Relaxed structures: Pt2Pd2Ni5

Films of Pt2Pd2Ni5 were cut with (001) or (100) faces. Each has the bulk's composition, and bare surfaces. Indices refer to the conventional cell of the ordered crystal (C2/m). The in-plane lattice was held at the bulk's, and all atoms relaxed.

The (001) surface of Pt2Pd2Ni5 (C2/m), 11.0 Å film, spin-polarized, relaxed in r2SCAN:
18
Lattice="5.8205 -0.002 0 -1.2107 3.5555 0 0 0 22.0711" pbc="T T F"
Pd 0.102 0.035 6.416
Pt 3.391 1.155 6.513
Ni 1.183 2.387 6.687
Ni 5.19 1.767 8.211
Ni 2.877 2.964 8.247
Ni 1.693 0.577 8.299
Pd 1.025 2.333 10.045
Ni 4.586 3.546 10.03
Pt 3.538 1.205 10.052
Pt 1.624 0.553 12.019
Ni 5.186 1.766 12.041
Pd 2.926 2.98 12.026
Ni 3.469 1.181 13.772
Ni 1.075 2.35 13.824
Ni 4.582 3.544 13.86
Ni 2.769 2.927 15.385
Pt 1.771 0.603 15.558
Pd 5.06 1.723 15.656

The (001) surface of Pt2Pd2Ni5 (C2/m), 11.0 Å film, spin-polarized, relaxed in PBEsol:
18
Lattice="5.7788 0.0001 0 -1.2007 3.5263 0 0 0 22.0711" pbc="T T F"
Pd 0.058 0.02 6.457
Pt 3.347 1.14 6.551
Ni 1.145 2.357 6.689
Ni 5.164 1.758 8.232
Ni 1.671 0.569 8.301
Ni 2.873 2.946 8.281
Ni 4.552 3.518 10.041
Pt 3.511 1.195 10.052
Pd 1.033 2.319 10.055
Pt 1.615 0.55 12.019
Ni 5.152 1.754 12.03
Pd 2.893 2.952 12.016
Ni 3.455 1.177 13.77
Ni 1.053 2.326 13.79
Ni 4.54 3.513 13.839
Ni 2.781 2.914 15.382
Pt 1.779 0.606 15.52
Pd 5.068 1.726 15.614

The (100) surface of Pt2Pd2Ni5 (C2/m), 10.4 Å film, spin-polarized, relaxed in r2SCAN:
18
Lattice="3.756 0 0 0 5.8468 0 0 0 22.7427" pbc="T T F"
Ni 1.878 3.241 6.664
Ni 0 4.674 7.146
Pd 1.878 0.534 7.41
Pt 0 2.404 8.086
Ni 1.878 4.097 8.821
Pt 0 5.789 9.385
Pd 1.878 1.795 10.012
Ni 0 3.497 10.513
Ni 1.878 5.222 11.053
Ni 0 1.24 11.69
Ni 1.878 2.964 12.23
Pd 0 4.666 12.731
Pt 1.878 0.673 13.357
Ni 0 2.365 13.922
Pt 1.878 4.058 14.657
Pd 0 0.081 15.333
Ni 1.878 1.787 15.596
Ni 0 3.221 16.079
